Relaxed structures: Cu2In2Sb

Films of Cu2In2Sb with (100) faces were cut to different thicknesses. Each has the bulk's composition, and bare surfaces. Indices refer to the conventional cell of the ordered crystal (C2/m). The in-plane lattice was held at the bulk's, and all atoms relaxed.

The (100) surface of Cu2In2Sb (C2/m), 4.3 Å film, relaxed in PBEsol:
5
Lattice="3.8431 0 0 0 6.1316 0 0 0 16.2498" pbc="T T F"
In 0 1.326 6.434
Cu 1.922 0.099 8.13
Cu 1.922 2.57 8.12
Sb 0 4.4 8.125
In 0 1.342 9.816

The (100) surface of Cu2In2Sb (C2/m), 8.6 Å film, relaxed in PBEsol:
10
Lattice="3.8431 0 0 0 6.1316 0 0 0 20.5589" pbc="T T F"
In 0 1.981 6.746
Sb 0 5.047 7.995
Cu 1.922 0.756 8.409
Cu 1.922 3.217 8.408
In 0 1.998 10.013
In 1.922 5.071 10.546
Cu 0 0.181 12.15
Cu 0 3.851 12.151
Sb 1.922 2.021 12.564
In 1.922 5.088 13.813

The (100) surface of Cu2In2Sb (C2/m), 12.9 Å film, relaxed in PBEsol:
15
Lattice="3.8431 0 0 0 6.1316 0 0 0 24.8681" pbc="T T F"
In 0 2.13 6.741
Sb 0 5.138 8.015
Cu 1.922 0.869 8.377
Cu 1.922 3.385 8.548
In 0 2.092 9.937
In 1.922 5.392 10.715
Cu 0 0.757 12.19
Sb 1.922 2.668 12.434
Cu 0 4.579 12.678
In 1.922 6.076 14.153
In 0 3.245 14.931
Cu 1.922 1.952 16.32
Cu 1.922 4.467 16.491
Sb 0 0.198 16.853
In 0 3.207 18.127

The (100) surface of Cu2In2Sb (C2/m), 17.2 Å film, relaxed in PBEsol:
20
Lattice="3.8431 0 0 0 6.1316 0 0 0 29.1772" pbc="T T F"
In 0 2.001 6.782
Sb 0 5.028 8.062
Cu 1.922 0.763 8.431
Cu 1.922 3.268 8.511
In 0 2.066 9.979
In 1.922 5.421 10.731
Cu 0 0.845 12.281
Sb 1.922 2.779 12.437
Cu 0 4.62 12.669
In 1.922 0.01 14.055
In 0 3.594 15.122
Cu 1.922 5.116 16.508
Sb 0 0.825 16.74
Cu 1.922 2.76 16.896
In 0 4.315 18.446
In 1.922 1.539 19.198
Cu 0 0.337 20.666
Cu 0 2.842 20.746
Sb 1.922 4.709 21.116
In 1.922 1.604 22.395
